Y4Ru3Ni (I4/mmm)

The starting structure is a calculated one from the Alexandria database (agm005920371).

How was it computed?
The geometry is from r2SCAN (our DFT code, 500 eV cutoff) under symmetry constraints. Single-point runs followed with the hybrid HSE06 (our DFT code). Values from PBEsol (our DFT code) and the machine-learned potential PET-OMat-S follow a separate relaxation.

Computing times, on virtual CPUs of a shared AMD EPYC server
Method | k-points | One run
r2SCAN (our DFT code) | 8×8×8 | 49 s on 1 CPU
r2SCAN (VASP) | 8×8×8 | not given
PBEsol (our DFT code) | 8×8×8 | 35 s on 1 CPU
r2SCAN (our DFT code, second run) | 8×8×8 | 28 s on 1 CPU
HSE06 (our DFT code) | 8×8×8 | 68 s on 12 CPUs
HISS (our DFT code) | 8×8×8 | 51 s on 12 CPUs
PET-OMat-S | n/a | under 1 s on 1 CPU
One run is the wall time to compute the 8-atom cell from scratch, at fixed geometry with those k-points, plus any analysis of its bands, orbitals and charges, which differs between methods.

The properties listed below are for a state with no moment on Ni. HSE06 tends to make a metal's bands too wide and its moments too large, so a GGA is often nearer to measurement. The density of states is a broadened average over interpolated bands, and can be 20% or more from the value at the Fermi level itself.

What does the calculation predict?
Property | Method and value
Formation energy (eV/atom) | r2SCAN gives −0.346, PBEsol gives −0.288, PET-OMat-S gives −0.321
Volume per atom (Å³) | r2SCAN gives 19.42, PBEsol gives 18.80, PET-OMat-S gives 19.62
Bulk modulus (GPa) | PBEsol gives 117, PET-OMat-S gives 102
Density of states at E_F (states/eV per atom) | r2SCAN gives 0.55, HSE06 gives 0.45, PBEsol gives 0.57
Shear modulus (GPa) | PBEsol gives 48, PET-OMat-S gives 40
Debye temperature from elasticity (K) | PBEsol gives 310, PET-OMat-S gives 285
Highest phonon at Γ (cm⁻¹) | PBEsol gives 226, PET-OMat-S gives 216

It has no band gap in r2SCAN. It has none in HSE06 or HISS either.

What is known of its stability?
At 0 K, PBEsol finds no imaginary vibration at the zone centre.

Where are the atoms?
data_Y4Ru3Ni
_symmetry_space_group_name_H-M 'I4/mmm'
_symmetry_Int_Tables_number 139
_cell_length_a 4.793
_cell_length_b 4.793
_cell_length_c 13.528
_cell_angle_alpha 90
_cell_angle_beta 90
_cell_angle_gamma 90
loop_
_atom_site_label
_atom_site_fract_x
_atom_site_fract_y
_atom_site_fract_z
Ni1 0 0 0
Y1 0 0.5 0.1256
Ru1 0 0 0.5
Ru2 0 0 0.2502